Relaxed structures: SiGeO4

In SiGeO4, one Ge atom in 4 was replaced by Ga, Pd or Sb. All runs used one cell of 24 atoms, in which the atoms and the lattice relaxed.

Ga substituting for Ge in SiGeO4 (Cmmm), 1 in 4, relaxed in PBE (VASP):
{"group": "Immm", "cell": {"a": 6.129, "b": 6.256, "c": 11.238}, "sites": [["Ga", "2c", 0, 0, 0.5], ["Ge", "2a", 0, 0, 0], ["Ge", "4i", 0, 0, 0.2518], ["O", "4g", 0, 0.3158, 0], ["O", "4h", 0, 0.3184, 0.5], ["O", "8l", 0, 0.3149, 0.2527], ["O", "8m", 0.2017, 0, 0.1248], ["O", "8m", 0.2097, 0, 0.371], ["Si", "4j", 0, 0.5, 0.1271], ["Si", "4j", 0, 0.5, 0.3777]]}

Pd substituting for Ge in SiGeO4 (Cmmm), 1 in 4, relaxed in PBE (VASP):
{"group": "Immm", "cell": {"a": 6.144, "b": 6.219, "c": 11.319}, "sites": [["Ge", "2a", 0, 0, 0], ["Ge", "4i", 0, 0, 0.2483], ["O", "4g", 0, 0.3161, 0], ["O", "4h", 0, 0.3213, 0.5], ["O", "8l", 0, 0.3152, 0.2507], ["O", "8m", 0.2023, 0, 0.1245], ["O", "8m", 0.2081, 0, 0.3686], ["Pd", "2c", 0, 0, 0.5], ["Si", "4j", 0, 0.5, 0.1251], ["Si", "4j", 0, 0.5, 0.3732]]}

Sb substituting for Ge in SiGeO4 (Cmmm), 1 in 4, relaxed in PBE (VASP):
{"group": "Immm", "cell": {"a": 6.212, "b": 6.34, "c": 11.46}, "sites": [["Ge", "2a", 0, 0, 0], ["Ge", "4i", 0, 0, 0.2449], ["O", "4g", 0, 0.3185, 0], ["O", "4h", 0, 0.3263, 0.5], ["O", "8l", 0, 0.3151, 0.2533], ["O", "8m", 0.2014, 0, 0.123], ["O", "8m", 0.2132, 0, 0.3634], ["Sb", "2c", 0, 0, 0.5], ["Si", "4j", 0, 0.5, 0.1285], ["Si", "4j", 0, 0.5, 0.3735]]}
